Relaxed structures: Nb3In

In Nb3In, one In atom in 8 was replaced by Ga, Sn or Hg. All runs used one cell of 32 atoms, in which the atoms and the lattice relaxed.

Nb3In (P4/mmm), relaxed in SOGGA11 (VASP):
{"group": "P4/mmm", "cell": {"a": 3.407, "c": 6.625}, "sites": [["In", "1b", 0, 0, 0.5], ["Nb", "1a", 0, 0, 0], ["Nb", "2h", 0.5, 0.5, 0.2151]]}

Ga substituting for In in Nb3In (P4/mmm), 1 in 8, relaxed in r2SCAN (our DFT code):
{"group": "I4/mmm", "cell": {"a": 9.712, "c": 12.645}, "sites": [["Ga", "2a", 0, 0, 0], ["In", "2b", 0, 0, 0.5], ["In", "4c", 0, 0.5, 0], ["In", "8h", 0.2474, 0.2474, 0.5], ["Nb", "4d", 0, 0.5, 0.25], ["Nb", "4e", 0, 0, 0.2472], ["Nb", "8f", 0.25, 0.25, 0.25], ["Nb", "16n", 0, 0.2462, 0.1306], ["Nb", "16n", 0, 0.2495, 0.3636]]}

Ga substituting for In in Nb3In (P4/mmm), 1 in 8, relaxed in PBEsol (our DFT code):
{"group": "I4/mmm", "cell": {"a": 9.631, "c": 12.523}, "sites": [["Ga", "2a", 0, 0, 0], ["In", "2b", 0, 0, 0.5], ["In", "4c", 0, 0.5, 0], ["In", "8h", 0.2474, 0.2474, 0.5], ["Nb", "4d", 0, 0.5, 0.25], ["Nb", "4e", 0, 0, 0.2471], ["Nb", "8f", 0.25, 0.25, 0.25], ["Nb", "16n", 0, 0.2462, 0.1302], ["Nb", "16n", 0, 0.2496, 0.3638]]}

Ga substituting for In in Nb3In (P4/mmm), 1 in 8, relaxed in SOGGA11 (VASP):
{"group": "I4/mmm", "cell": {"a": 9.639, "c": 13.07}, "sites": [["Ga", "2a", 0, 0, 0], ["In", "2b", 0, 0, 0.5], ["In", "4c", 0, 0.5, 0], ["In", "8h", 0.2478, 0.2478, 0.5], ["Nb", "4d", 0, 0.5, 0.25], ["Nb", "4e", 0, 0, 0.2472], ["Nb", "8f", 0.25, 0.25, 0.25], ["Nb", "16n", 0, 0.2463, 0.1377], ["Nb", "16n", 0, 0.2493, 0.3568]]}

Ga substituting for In in Nb3In (P4/mmm), 1 in 8, relaxed in r2SCAN+SOC (our DFT code):
{"group": "I4/mmm", "cell": {"a": 9.713, "c": 12.637}, "sites": [["Ga", "2a", 0, 0, 0], ["In", "2b", 0, 0, 0.5], ["In", "4c", 0, 0.5, 0], ["In", "8h", 0.2474, 0.2474, 0.5], ["Nb", "4d", 0, 0.5, 0.25], ["Nb", "4e", 0, 0, 0.2472], ["Nb", "8f", 0.25, 0.25, 0.25], ["Nb", "16n", 0, 0.2462, 0.1305], ["Nb", "16n", 0, 0.2496, 0.3637]]}

Ga substituting for In in Nb3In (P4/mmm), 1 in 8, relaxed in HSE06 (our DFT code):
{"group": "I4/mmm", "cell": {"a": 9.668, "c": 12.656}, "sites": [["Ga", "2a", 0, 0, 0], ["In", "2b", 0, 0, 0.5], ["In", "4c", 0, 0.5, 0], ["In", "8h", 0.2478, 0.2478, 0.5], ["Nb", "4d", 0, 0.5, 0.25], ["Nb", "4e", 0, 0, 0.2475], ["Nb", "8f", 0.25, 0.25, 0.25], ["Nb", "16n", 0, 0.2465, 0.1322], ["Nb", "16n", 0, 0.2495, 0.3627]]}

Sn substituting for In in Nb3In (P4/mmm), 1 in 8, relaxed in r2SCAN (our DFT code):
{"group": "I4/mmm", "cell": {"a": 9.738, "c": 12.713}, "sites": [["In", "2b", 0, 0, 0.5], ["In", "4c", 0, 0.5, 0], ["In", "8h", 0.2476, 0.2476, 0.5], ["Nb", "4d", 0, 0.5, 0.25], ["Nb", "4e", 0, 0, 0.2488], ["Nb", "8f", 0.25, 0.25, 0.25], ["Nb", "16n", 0, 0.2497, 0.364], ["Nb", "16n", 0, 0.2498, 0.1336], ["Sn", "2a", 0, 0, 0]]}

Sn substituting for In in Nb3In (P4/mmm), 1 in 8, relaxed in PBEsol (our DFT code):
{"group": "I4/mmm", "cell": {"a": 9.65, "c": 12.61}, "sites": [["In", "2b", 0, 0, 0.5], ["In", "4c", 0, 0.5, 0], ["In", "8h", 0.2478, 0.2478, 0.5], ["Nb", "4d", 0, 0.5, 0.25], ["Nb", "4e", 0, 0, 0.249], ["Nb", "8f", 0.25, 0.25, 0.25], ["Nb", "16n", 0, 0.2497, 0.3642], ["Nb", "16n", 0, 0.2498, 0.1335], ["Sn", "2a", 0, 0, 0]]}

Sn substituting for In in Nb3In (P4/mmm), 1 in 8, relaxed in SOGGA11 (VASP):
{"group": "I4/mmm", "cell": {"a": 9.661, "c": 13.157}, "sites": [["In", "2b", 0, 0, 0.5], ["In", "4c", 0, 0.5, 0], ["In", "8h", 0.2468, 0.2468, 0.5], ["Nb", "4d", 0, 0.5, 0.25], ["Nb", "4e", 0, 0, 0.2487], ["Nb", "8f", 0.25, 0.25, 0.25], ["Nb", "16n", 0, 0.2496, 0.3568], ["Nb", "16n", 0, 0.2497, 0.1404], ["Sn", "2a", 0, 0, 0]]}

Sn substituting for In in Nb3In (P4/mmm), 1 in 8, relaxed in r2SCAN+SOC (our DFT code):
{"group": "I4/mmm", "cell": {"a": 9.739, "c": 12.705}, "sites": [["In", "2b", 0, 0, 0.5], ["In", "4c", 0, 0.5, 0], ["In", "8h", 0.2476, 0.2476, 0.5], ["Nb", "4d", 0, 0.5, 0.25], ["Nb", "4e", 0, 0, 0.2488], ["Nb", "8f", 0.25, 0.25, 0.25], ["Nb", "16n", 0, 0.2497, 0.3641], ["Nb", "16n", 0, 0.2498, 0.1334], ["Sn", "2a", 0, 0, 0]]}

Sn substituting for In in Nb3In (P4/mmm), 1 in 8, relaxed in HSE06 (our DFT code):
{"group": "I4/mmm", "cell": {"a": 9.692, "c": 12.726}, "sites": [["In", "2b", 0, 0, 0.5], ["In", "4c", 0, 0.5, 0], ["In", "8h", 0.2474, 0.2474, 0.5], ["Nb", "4d", 0, 0.5, 0.25], ["Nb", "4e", 0, 0, 0.2487], ["Nb", "8f", 0.25, 0.25, 0.25], ["Nb", "16n", 0, 0.2496, 0.3627], ["Nb", "16n", 0, 0.2497, 0.1347], ["Sn", "2a", 0, 0, 0]]}

Hg substituting for In in Nb3In (P4/mmm), 1 in 8, relaxed in r2SCAN (our DFT code):
{"group": "I4/mmm", "cell": {"a": 9.704, "c": 12.785}, "sites": [["Hg", "2a", 0, 0, 0], ["In", "2b", 0, 0, 0.5], ["In", "4c", 0, 0.5, 0], ["In", "8h", 0.2498, 0.2498, 0], ["Nb", "4d", 0, 0.5, 0.25], ["Nb", "4e", 0, 0, 0.2505], ["Nb", "8f", 0.25, 0.25, 0.25], ["Nb", "16n", 0, 0.249, 0.1351], ["Nb", "16n", 0, 0.2501, 0.3645]]}

Hg substituting for In in Nb3In (P4/mmm), 1 in 8, relaxed in PBEsol (our DFT code):
{"group": "I4/mmm", "cell": {"a": 9.623, "c": 12.654}, "sites": [["Hg", "2a", 0, 0, 0], ["In", "2b", 0, 0, 0.5], ["In", "4c", 0, 0.5, 0], ["In", "8h", 0.2499, 0.2499, 0], ["Nb", "4d", 0, 0.5, 0.25], ["Nb", "4e", 0, 0, 0.2504], ["Nb", "8f", 0.25, 0.25, 0.25], ["Nb", "16n", 0, 0.2491, 0.1347], ["Nb", "16n", 0, 0.2501, 0.3648]]}

Hg substituting for In in Nb3In (P4/mmm), 1 in 8, relaxed in SOGGA11 (VASP):
{"group": "I4/mmm", "cell": {"a": 9.626, "c": 13.22}, "sites": [["Hg", "2a", 0, 0, 0], ["In", "2b", 0, 0, 0.5], ["In", "4c", 0, 0.5, 0], ["In", "8h", 0.2499, 0.2499, 0], ["Nb", "4d", 0, 0.5, 0.25], ["Nb", "4e", 0, 0, 0.2499], ["Nb", "8f", 0.25, 0.25, 0.25], ["Nb", "16n", 0, 0.2487, 0.1415], ["Nb", "16n", 0, 0.2501, 0.3574]]}

Hg substituting for In in Nb3In (P4/mmm), 1 in 8, relaxed in r2SCAN+SOC (our DFT code):
{"group": "I4/mmm", "cell": {"a": 9.706, "c": 12.766}, "sites": [["Hg", "2a", 0, 0, 0], ["In", "2b", 0, 0, 0.5], ["In", "4c", 0, 0.5, 0], ["In", "8h", 0.25, 0.25, 0.5], ["Nb", "4d", 0, 0.5, 0.25], ["Nb", "4e", 0, 0, 0.2504], ["Nb", "8f", 0.25, 0.25, 0.25], ["Nb", "16n", 0, 0.2489, 0.1347], ["Nb", "16n", 0, 0.2501, 0.3645]]}

Hg substituting for In in Nb3In (P4/mmm), 1 in 8, relaxed in HSE06 (our DFT code):
{"group": "I4/mmm", "cell": {"a": 9.655, "c": 12.809}, "sites": [["Hg", "2a", 0, 0, 0], ["In", "2b", 0, 0, 0.5], ["In", "4c", 0, 0.5, 0], ["In", "8h", 0.2496, 0.2496, 0], ["Nb", "4d", 0, 0.5, 0.25], ["Nb", "4e", 0, 0, 0.2507], ["Nb", "8f", 0.25, 0.25, 0.25], ["Nb", "16n", 0, 0.2491, 0.1364], ["Nb", "16n", 0, 0.2502, 0.3633]]}
